Relaxed structures: TaMo3S8

In TaMo3S8, one S atom in 24 (site 4 of 4) was replaced by P, Cl or As. All runs used one cell of 36 atoms, in which the atoms and the lattice relaxed.

P substituting for S (site 4 of 4) in TaMo3S8 (P-6m2), 1 in 24, relaxed in PBE+D3(BJ) (VASP):
{"group": "P31m", "cell": {"a": 5.531, "c": 23.816}, "sites": [["Mo", "1a", 0, 0, 0.2526], ["Mo", "1a", 0, 0, 0.7469], ["Mo", "2b", "1/3", "2/3", 0.2526], ["Mo", "2b", "1/3", "2/3", 0.7464], ["Mo", "3c", 0, 0.3339, 0.5012], ["P", "1a", 0, 0, 0.5669], ["S", "1a", 0, 0, 0.067], ["S", "1a", 0, 0, 0.4369], ["S", "1a", 0, 0, 0.9322], ["S", "2b", "1/3", "2/3", 0.067], ["S", "2b", "1/3", "2/3", 0.4362], ["S", "2b", "1/3", "2/3", 0.5658], ["S", "2b", "1/3", "2/3", 0.9322], ["S", "3c", 0, 0.331, 0.6816], ["S", "3c", 0, 0.3332, 0.3175], ["S", "3c", 0, 0.3334, 0.1875], ["S", "3c", 0, 0.3342, 0.8117], ["Ta", "3c", 0, 0.3333, 0.9996]]}

Cl substituting for S (site 4 of 4) in TaMo3S8 (P-6m2), 1 in 24, relaxed in PBE+D3(BJ) (VASP):
{"group": "P31m", "cell": {"a": 5.527, "c": 23.997}, "sites": [["Cl", "1a", 0, 0, 0.5674], ["Mo", "1a", 0, 0, 0.2504], ["Mo", "1a", 0, 0, 0.7497], ["Mo", "2b", "1/3", "2/3", 0.2504], ["Mo", "2b", "1/3", "2/3", 0.7497], ["Mo", "3c", 0, 0.3429, 0.4992], ["S", "1a", 0, 0, 0.0669], ["S", "1a", 0, 0, 0.4368], ["S", "1a", 0, 0, 0.9332], ["S", "2b", "1/3", "2/3", 0.0668], ["S", "2b", "1/3", "2/3", 0.4338], ["S", "2b", "1/3", "2/3", 0.5644], ["S", "2b", "1/3", "2/3", 0.9332], ["S", "3c", 0, 0.3331, 0.3149], ["S", "3c", 0, 0.3333, 0.8145], ["S", "3c", 0, 0.3334, 0.1857], ["S", "3c", 0, 0.3338, 0.6853], ["Ta", "3c", 0, 0.3333, 0]]}

As substituting for S (site 4 of 4) in TaMo3S8 (P-6m2), 1 in 24, relaxed in PBE+D3(BJ) (VASP):
{"group": "P31m", "cell": {"a": 5.536, "c": 23.878}, "sites": [["As", "1a", 0, 0, 0.5715], ["Mo", "1a", 0, 0, 0.2523], ["Mo", "1a", 0, 0, 0.7478], ["Mo", "2b", "1/3", "2/3", 0.2524], ["Mo", "2b", "1/3", "2/3", 0.7474], ["Mo", "3c", 0, 0.3372, 0.4992], ["S", "1a", 0, 0, 0.0671], ["S", "1a", 0, 0, 0.4366], ["S", "1a", 0, 0, 0.9327], ["S", "2b", "1/3", "2/3", 0.0671], ["S", "2b", "1/3", "2/3", 0.4344], ["S", "2b", "1/3", "2/3", 0.564], ["S", "2b", "1/3", "2/3", 0.9327], ["S", "3c", 0, 0.3316, 0.6828], ["S", "3c", 0, 0.3331, 0.317], ["S", "3c", 0, 0.3334, 0.1874], ["S", "3c", 0, 0.334, 0.8124], ["Ta", "3c", 0, 0.3333, 0.9999]]}
